Relaxed structures: InGa6P2As5

One point defect at a time was put into InGa6P2As5: Ga vacancy (site 5 of 6); As vacancy (site 1 of 5). The perfect cell has 28 atoms. Its lattice was held, and the atoms relaxed.

InGa6P2As5 (Imm2), relaxed in r2SCAN (our DFT code):
{"group": "Imm2", "cell": {"a": 4.0, "b": 4.007, "c": 39.776}, "sites": [["As", "2b", 0, 0.5, 0.0389], ["As", "2b", 0, 0.5, 0.1764], ["As", "2b", 0, 0.5, 0.3189], ["As", "2b", 0, 0.5, 0.7476], ["As", "2b", 0, 0.5, 0.8898], ["Ga", "2a", 0, 0, 0.0034], ["Ga", "2a", 0, 0, 0.1409], ["Ga", "2a", 0, 0, 0.2833], ["Ga", "2a", 0, 0, 0.5745], ["Ga", "2a", 0, 0, 0.712], ["Ga", "2a", 0, 0, 0.8546], ["In", "2a", 0, 0, 0.4314], ["P", "2b", 0, 0.5, 0.4705], ["P", "2b", 0, 0.5, 0.6077]]}

InGa6P2As5 (Imm2), relaxed in PBEsol (our DFT code):
{"group": "Imm2", "cell": {"a": 3.993, "b": 4.0, "c": 39.668}, "sites": [["As", "2b", 0, 0.5, 0.0389], ["As", "2b", 0, 0.5, 0.1763], ["As", "2b", 0, 0.5, 0.319], ["As", "2b", 0, 0.5, 0.7476], ["As", "2b", 0, 0.5, 0.89], ["Ga", "2a", 0, 0, 0.0033], ["Ga", "2a", 0, 0, 0.1407], ["Ga", "2a", 0, 0, 0.2833], ["Ga", "2a", 0, 0, 0.5745], ["Ga", "2a", 0, 0, 0.712], ["Ga", "2a", 0, 0, 0.8548], ["In", "2a", 0, 0, 0.4316], ["P", "2b", 0, 0.5, 0.4704], ["P", "2b", 0, 0.5, 0.6076]]}

InGa6P2As5 (Imm2), relaxed in r2SCAN+D3(BJ)-ATM (our DFT code):
{"group": "Imm2", "cell": {"a": 3.986, "b": 3.992, "c": 39.627}, "sites": [["As", "2b", 0, 0.5, 0.039], ["As", "2b", 0, 0.5, 0.1764], ["As", "2b", 0, 0.5, 0.3189], ["As", "2b", 0, 0.5, 0.7476], ["As", "2b", 0, 0.5, 0.8898], ["Ga", "2a", 0, 0, 0.0034], ["Ga", "2a", 0, 0, 0.1409], ["Ga", "2a", 0, 0, 0.2833], ["Ga", "2a", 0, 0, 0.5745], ["Ga", "2a", 0, 0, 0.712], ["Ga", "2a", 0, 0, 0.8546], ["In", "2a", 0, 0, 0.4314], ["P", "2b", 0, 0.5, 0.4705], ["P", "2b", 0, 0.5, 0.6077]]}

InGa6P2As5 (Imm2), relaxed in optB88-vdW (CP2K):
{"group": "Imm2", "cell": {"a": 4.071, "b": 4.082, "c": 40.429}, "sites": [["As", "2b", 0, 0.5, 0.0389], ["As", "2b", 0, 0.5, 0.1759], ["As", "2b", 0, 0.5, 0.3192], ["As", "2b", 0, 0.5, 0.7475], ["As", "2b", 0, 0.5, 0.8903], ["Ga", "2a", 0, 0, 0.0034], ["Ga", "2a", 0, 0, 0.1402], ["Ga", "2a", 0, 0, 0.2835], ["Ga", "2a", 0, 0, 0.5746], ["Ga", "2a", 0, 0, 0.7117], ["Ga", "2a", 0, 0, 0.8551], ["In", "2a", 0, 0, 0.4318], ["P", "2b", 0, 0.5, 0.4705], ["P", "2b", 0, 0.5, 0.6073]]}

A neutral Ga vacancy (site 5 of 6) in InGa6P2As5 (Imm2), 28-atom cell, relaxed in r2SCAN (our DFT code):
27
Lattice="-4.0071 4.0003 0 -4.0071 -4.0003 0 -2.0035 -2.0002 19.8881" pbc="T T T"
Ga -4.007 -4 0.188
Ga -4.007 0 0.193
As -6.01 0 1.609
As -2.004 0 1.609
Ga -6.011 -2 3.082
Ga -2.004 -2 3.082
P -4.007 -2.004 4.362
P -4.007 2.004 4.362
Ga -4.007 0 5.574
As -6.054 0 6.924
As -1.96 0 6.924
Ga -6.011 -2 8.329
Ga -2.004 -2 8.329
As -4.007 -1.993 9.794
As -4.007 1.993 9.794
Ga -4.007 -4 11.214
Ga -4.007 0 11.222
As -6.009 -4 12.653
As -6.013 0 12.653
Ga -6.011 -2 14.092
Ga -2.004 -2 14.09
As -8.015 -2 15.505
As -4.006 -2 15.505
In -4.007 -4 17.185
In -4.007 0 17.184
P -6.011 -3.999 18.745
P -6.011 -0.002 18.745

A neutral Ga vacancy (site 5 of 6) in InGa6P2As5 (Imm2), 28-atom cell, relaxed in PBEsol (our DFT code):
27
Lattice="-4.0004 3.9935 0 -4.0004 -3.9935 0 -2.0002 -1.9967 19.8338" pbc="T T T"
Ga -4 -3.993 0.231
Ga -4 0 0.22
As -5.992 0 1.655
As -2.009 0 1.655
Ga -6.001 -1.997 3.133
Ga -2 -1.997 3.132
P -4 -2.04 4.429
P -4.001 2.04 4.429
Ga -4 0 5.594
As -6.152 0 6.807
As -1.849 0 6.807
Ga -6.001 -1.997 8.239
Ga -2 -1.997 8.239
As -4 -1.971 9.712
As -4 1.971 9.712
Ga -4 -3.993 11.125
Ga -4 0 11.171
As -5.99 -3.993 12.594
As -6.011 0 12.594
Ga -6.001 -1.997 14.044
Ga -2 -1.997 14.044
As -8.001 -1.999 15.469
As -4 -1.994 15.469
In -4 -3.993 17.154
In -4 0 17.159
P -5.999 -3.995 18.72
P -6.002 0.002 18.72

A neutral Ga vacancy (site 5 of 6) in InGa6P2As5 (Imm2), 28-atom cell, relaxed in r2SCAN+D3(BJ)-ATM (our DFT code):
27
Lattice="-3.9923 3.9855 0 -3.9923 -3.9855 0 -1.9961 -1.9928 19.8136" pbc="T T T"
Ga -3.992 -3.986 0.2
Ga -3.992 0 0.2
As -5.985 0 1.616
As -1.999 0 1.616
Ga -5.988 -1.993 3.085
Ga -1.996 -1.993 3.085
P -3.992 -2.016 4.367
P -3.992 2.016 4.367
Ga -3.992 0 5.55
As -6.053 0 6.877
As -1.932 0 6.877
Ga -5.988 -1.993 8.283
Ga -1.996 -1.993 8.283
As -3.992 -1.982 9.746
As -3.992 1.982 9.746
Ga -3.992 -3.986 11.159
Ga -3.992 0 11.175
As -5.985 -3.985 12.599
As -5.992 0 12.599
Ga -5.988 -1.993 14.035
Ga -1.996 -1.993 14.034
As -7.985 -1.993 15.446
As -3.992 -1.992 15.446
In -3.992 -3.986 17.123
In -3.992 0 17.124
P -5.988 -3.985 18.682
P -5.989 -0.001 18.682

A neutral As vacancy (site 1 of 5) in InGa6P2As5 (Imm2), 28-atom cell, relaxed in r2SCAN (our DFT code):
27
Lattice="-4.0071 4.0003 0 -4.0071 -4.0003 0 -2.0035 -2.0002 19.8881" pbc="T T T"
Ga -4.032 0.078 0.038
Ga -0.154 0.105 0.039
As -6.091 0.076 1.444
As -2.085 0.044 1.534
Ga -2.058 -1.977 2.932
Ga -6.072 -1.927 2.906
P -4.062 -1.98 4.268
P -4.052 2.02 4.27
Ga -4.046 -3.991 5.603
Ga -4.029 0.01 5.605
As -6.034 -0.022 7.04
As -2.023 -0.029 7.06
Ga -6.001 -2.028 8.474
Ga -6.01 1.954 8.488
As -4.001 -2.064 9.94
As -3.984 1.921 9.919
Ga -8.001 -0.091 11.346
Ga -3.951 -0.074 11.387
As -5.993 -0.045 12.796
As -5.942 -4.22 12.879
Ga -5.583 -2.107 13.96
Ga -5.856 1.788 14.515
As -4.018 -1.945 15.739
In -4.192 0.624 16.868
In -8.11 -0.217 17.187
P -6.217 -3.89 18.576
P -6.038 0.103 18.634

A neutral As vacancy (site 1 of 5) in InGa6P2As5 (Imm2), 28-atom cell, relaxed in PBEsol (our DFT code):
27
Lattice="-4.0004 3.9935 0 -4.0004 -3.9935 0 -2.0002 -1.9967 19.8338" pbc="T T T"
Ga -4.063 0.015 0.02
As -6.12 0.014 1.416
As -2.11 0.01 1.508
Ga -6.079 -1.959 2.897
Ga -2.078 -2.014 2.902
P -4.068 -1.989 4.249
P -4.065 2.003 4.248
Ga -4.044 -3.988 5.586
Ga -4.029 0.006 5.587
As -6.025 0.007 7.03
As -2.023 -0.005 7.043
Ga -5.982 -1.993 8.461
Ga -5.98 1.992 8.488
As -7.952 -2.002 9.929
As -3.983 -2 9.93
Ga -7.939 -0.003 11.372
Ga -3.93 -0.009 11.377
As -5.925 0.12 12.847
As -5.918 -4.136 12.861
Ga -5.526 -2.004 13.874
Ga -5.684 1.973 14.613
As -3.964 -1.988 15.665
In -8.191 -0.339 16.942
In -4.201 0.383 16.911
P -6.184 -3.957 18.511
P -6.167 0 18.518
Ga -2.193 -1.979 19.831

A neutral As vacancy (site 1 of 5) in InGa6P2As5 (Imm2), 28-atom cell, relaxed in r2SCAN+D3(BJ)-ATM (our DFT code):
27
Lattice="-3.9923 3.9855 0 -3.9923 -3.9855 0 -1.9961 -1.9928 19.8136" pbc="T T T"
Ga -4.012 0.078 0.031
Ga -0.153 0.106 0.033
As -6.066 0.077 1.431
As -2.075 0.044 1.526
Ga -2.048 -1.971 2.919
Ga -6.048 -1.918 2.891
P -4.046 -1.972 4.249
P -4.035 2.013 4.253
Ga -4.032 -3.976 5.581
Ga -4.013 0.01 5.584
As -6.013 -0.022 7.014
As -2.016 -0.03 7.035
Ga -5.981 -2.02 8.444
Ga -5.989 1.945 8.46
As -3.989 -2.057 9.906
As -3.972 1.911 9.888
Ga -7.977 -0.09 11.308
Ga -3.94 -0.077 11.353
As -5.924 -4.208 12.839
As -5.977 -0.045 12.755
Ga -5.577 -2.1 13.924
Ga -5.83 1.78 14.467
As -4.001 -1.935 15.686
In -4.171 0.634 16.79
In -8.074 -0.223 17.115
P -6.192 -3.875 18.497
P -6.007 0.104 18.556
